Relaxed structures: CdZnSeTe

Biaxial strain was applied to CdZnSeTe in the (10-10) plane. Positive strain is tensile. Indices refer to the conventional cell of the ordered crystal (R3m). The atoms and the rest of the lattice relaxed, so that the only stress is the imposed one.

CdZnSeTe (R3m), -1.2% biaxial strain in the (10-10) plane, relaxed in PBE (GPAW):
{"group": "Cm", "cell": {"a": 7.646, "b": 4.316, "c": 7.503, "beta": 110.38}, "sites": [["Cd", "2a", 0.2553, 0.5, 0.2624], ["Se", "2a", 0.1284, 0, 0.3881], ["Te", "2a", 0.1193, 0.5, 0.8608], ["Zn", "2a", 0.2469, 0, 0.7386]]}

CdZnSeTe (R3m), -2.4% biaxial strain in the (10-10) plane, relaxed in PBE (GPAW):
{"group": "Cm", "cell": {"a": 7.729, "b": 4.263, "c": 7.455, "beta": 111.26}, "sites": [["Cd", "2a", 0.2429, 0, 0.7363], ["Se", "2a", 0.373, 0.5, 0.6132], ["Te", "2a", 0.3821, 0, 0.1402], ["Zn", "2a", 0.252, 0.5, 0.2603]]}

CdZnSeTe (R3m), -3.6% biaxial strain in the (10-10) plane, relaxed in PBE (GPAW):
{"group": "Cm", "cell": {"a": 7.816, "b": 4.211, "c": 7.408, "beta": 112.14}, "sites": [["Cd", "2a", 0.2591, 0.5, 0.2652], ["Se", "2a", 0.1256, 0, 0.3853], ["Te", "2a", 0.1163, 0.5, 0.8585], ["Zn", "2a", 0.249, 0, 0.741]]}

CdZnSeTe (R3m), -3.6% biaxial strain in the (10-10) plane, other dimensions held, relaxed in PBE (GPAW):
{"group": "Cm", "cell": {"a": 7.566, "b": 4.211, "c": 7.312, "beta": 110.18}, "sites": [["Cd", "2a", 0.2408, 0, 0.7371], ["Se", "2a", 0.3717, 0.5, 0.613], ["Te", "2a", 0.3843, 0, 0.14], ["Zn", "2a", 0.2532, 0.5, 0.2599]]}
